Crystal record: Fe4Mn3Ni (Pmmm)

Fe4Mn3Ni was built from Fe4Co3Ni (Pmmm; itself made from CoFe by substitution) by replacing Co by Mn.

We optimised the atoms and lattice with plane-wave PBEsol in VASP, keeping the symmetry. For comparison we relaxed it with the machine-learned potential PET-OMat-S.

Computing times, on virtual CPUs of a shared Intel Xeon server
Method | k-points | One run
PBEsol (VASP) | 13×10×5 | not given
PET-OMat-S | n/a | under 1 s on 1 CPU
PBEsol+DMFT (w2dynamics) | 12×10×4 | 14 min on 16 CPUs
One run is the wall time to compute the 8-atom cell from scratch, at fixed geometry with those k-points, plus any analysis of its bands, orbitals and charges, which differs between methods. DMFT's k-points and times are for primitive cells, which can have fewer atoms, and one run covers its bands and all the iterations of its loop.

The formation energy's elemental references include antiferromagnetic fcc Mn. The anisotropy is the energy with the spins across an axis, as a mean over such directions, less that with them along it. Here that axis is the orthorhombic axis of 7.86 Å. It is the spin-orbit part alone, with no dipolar or shape energy, for a perfectly ordered crystal at 0 K, from the magnetic force theorem on a finer k-mesh than the one listed (in the first method, 23×16×8). In tests on 17 metals, PBEsol gave the measured sign for 16, but came within a factor of two for only 10. Bulk Fe4Mn3Ni was computed with parallel spins. At its relaxed geometry under PBEsol, one antiparallel start ends about 65 meV per magnetic atom higher, and no other order was tried.

The crystal is orthorhombic (Pmmm). Its primitive cell in extended XYZ format, in Å:
8
Lattice="2.7674 0 0 0 3.942 0 0 0 7.8577" pbc="T T T"
Fe 0 0 0
Fe 0 1.971 5.86
Fe 0 0 3.929
Fe 0 1.971 1.998
Mn 1.384 0 5.891
Mn 1.384 1.971 3.929
Mn 1.384 0 1.967
Ni 1.384 1.971 0

Property | Method and value
Formation energy (eV/atom) | PBEsol gives 0.118, PET-OMat-S gives 0.104
Spin moment per atom (μB) | PBEsol gives 1.51
Volume per atom (Å³) | PBEsol gives 10.71, PET-OMat-S gives 11.20
Magnetocrystalline anisotropy (positive for an easy axis), in meV/atom | PBEsol gives −0.014

It has no band gap in PBEsol, and the states at the Fermi level are mainly Fe d and Mn d. Dynamical mean-field theory (PBEsol+DMFT in w2dynamics; U = 6.6 eV and J = 0.82 eV on Fe d; U = 6 eV and J = 0.76 eV on Mn d; U = 8.5 eV and J = 0.93 eV on Ni d) describes the paramagnet at 600 K. Such results depend on U and J. The paramagnet is a bad metal, in which d electrons of Mn scatter too strongly to form quasiparticles, so it has no mass enhancement. It has unscreened d moments of up to 2.0 μB.

At 0 K, PET-OMat-S finds it unstable, with imaginary vibration in a supercell of 64 atoms (down to 81i cm⁻¹). In PBEsol it is unstable against its elements.